Relaxed structures: LiHg3

One point defect at a time was put into strained LiHg3: Li vacancy; H interstitial; B interstitial. The perfect cell has 24 atoms. Its lattice was held, and the atoms relaxed.

A neutral Li vacancy in LiHg3 (P63/mmc), under +1.2% of biaxial strain in the (0001) plane, 24-atom cell, relaxed in PBEsol:
{"group": "R32", "cell": {"a": 10.942, "c": 14.136}, "sites": [["Hg", "9d", 0, 0.1627, 0], ["Hg", "9e", 0, 0.5041, 0.5], ["Hg", "18f", 0.0003, 0.1595, 0.6635], ["Hg", "18f", 0.001, 0.5049, 0.1658], ["Li", "6c", 0, 0, 0.1675], ["Li", "9d", 0, 0.6673, 0]]}

A neutral H interstitial in LiHg3 (P63/mmc), under +1.2% of biaxial strain in the (0001) plane, 24-atom cell, relaxed in PBEsol:
{"group": "R-3", "cell": {"a": 10.942, "c": 14.136}, "sites": [["H", "3a", 0, 0, 0], ["Hg", "18f", 0, 0.8215, 0.915], ["Hg", "18f", 0.0017, 0.1698, 0.4156], ["Hg", "18f", 0.0022, 0.8312, 0.2479], ["Li", "18f", 0.0011, 0.6706, 0.4165]]}

A neutral B interstitial in LiHg3 (P63/mmc), under +1.2% of biaxial strain in the (0001) plane, 24-atom cell, relaxed in PBEsol:
{"group": "R-3", "cell": {"a": 10.942, "c": 14.136}, "sites": [["B", "3a", 0, 0, 0], ["Hg", "18f", 0.0002, 0.8303, 0.5833], ["Hg", "18f", 0.0005, 0.8296, 0.2517], ["Hg", "18f", 0.0038, 0.1832, 0.0896], ["Li", "18f", 0.0019, 0.6645, 0.0833]]}
